Relaxed structures: KZn2Al2

In KZn2Al2, every K atom was replaced by Na, Rb or Cs. Each began in the structure of KZn2Al2, and the atoms and the lattice relaxed within its symmetry.

KZn2Al2 (I4/mmm), unstable to distortion according to a learned potential, relaxed in PBE+D3(BJ) (GPAW):
{"group": "I4/mmm", "cell": {"a": 4.418, "c": 10.95}, "sites": [["Al", "4e", 0, 0, 0.3771], ["K", "2a", 0, 0, 0], ["Zn", "4d", 0, 0.5, 0.25]]}

KZn2Al2 (I4/mmm), unstable to distortion according to a learned potential, relaxed in PBEsol (SIESTA):
{"group": "I4/mmm", "cell": {"a": 4.387, "c": 11.083}, "sites": [["Al", "4e", 0, 0, 0.3773], ["K", "2a", 0, 0, 0], ["Zn", "4d", 0, 0.5, 0.25]]}

NaZn2Al2 (I4/mmm), unstable to distortion according to a learned potential, relaxed in PBEsol (SIESTA):
{"group": "I4/mmm", "cell": {"a": 3.936, "c": 12.096}, "sites": [["Al", "4e", 0, 0, 0.3919], ["Na", "2a", 0, 0, 0], ["Zn", "4d", 0, 0.5, 0.25]]}

RbZn2Al2 (I4/mmm), unstable to distortion according to a learned potential, relaxed in PBEsol (SIESTA):
{"group": "I4/mmm", "cell": {"a": 4.499, "c": 11.135}, "sites": [["Al", "4e", 0, 0, 0.3734], ["Rb", "2a", 0, 0, 0], ["Zn", "4d", 0, 0.5, 0.25]]}

CsZn2Al2 (I4/mmm), unstable to distortion according to a learned potential, relaxed in PBE+D3(BJ) (GPAW):
{"group": "I4/mmm", "cell": {"a": 4.707, "c": 10.93}, "sites": [["Al", "4e", 0, 0, 0.3677], ["Cs", "2a", 0, 0, 0], ["Zn", "4d", 0, 0.5, 0.25]]}

CsZn2Al2 (I4/mmm), unstable to distortion according to a learned potential, relaxed in PBEsol (SIESTA):
{"group": "I4/mmm", "cell": {"a": 4.669, "c": 10.924}, "sites": [["Al", "4e", 0, 0, 0.3672], ["Cs", "2a", 0, 0, 0], ["Zn", "4d", 0, 0.5, 0.25]]}

RbZn2Al2 (I4/mmm), held on the lattice of KZn2Al2, relaxed in LDA (VASP):
{"group": "I4/mmm", "cell": {"a": 4.348, "c": 10.899}, "sites": [["Al", "4e", 0, 0, 0.3738], ["Rb", "2a", 0, 0, 0], ["Zn", "4d", 0, 0.5, 0.25]]}

RbZn2Al2 (I4/mmm), held on the lattice of KZn2Al2, relaxed in PBEsol (SIESTA):
{"group": "I4/mmm", "cell": {"a": 4.387, "c": 11.083}, "sites": [["Al", "4e", 0, 0, 0.3753], ["Rb", "2a", 0, 0, 0], ["Zn", "4d", 0, 0.5, 0.25]]}
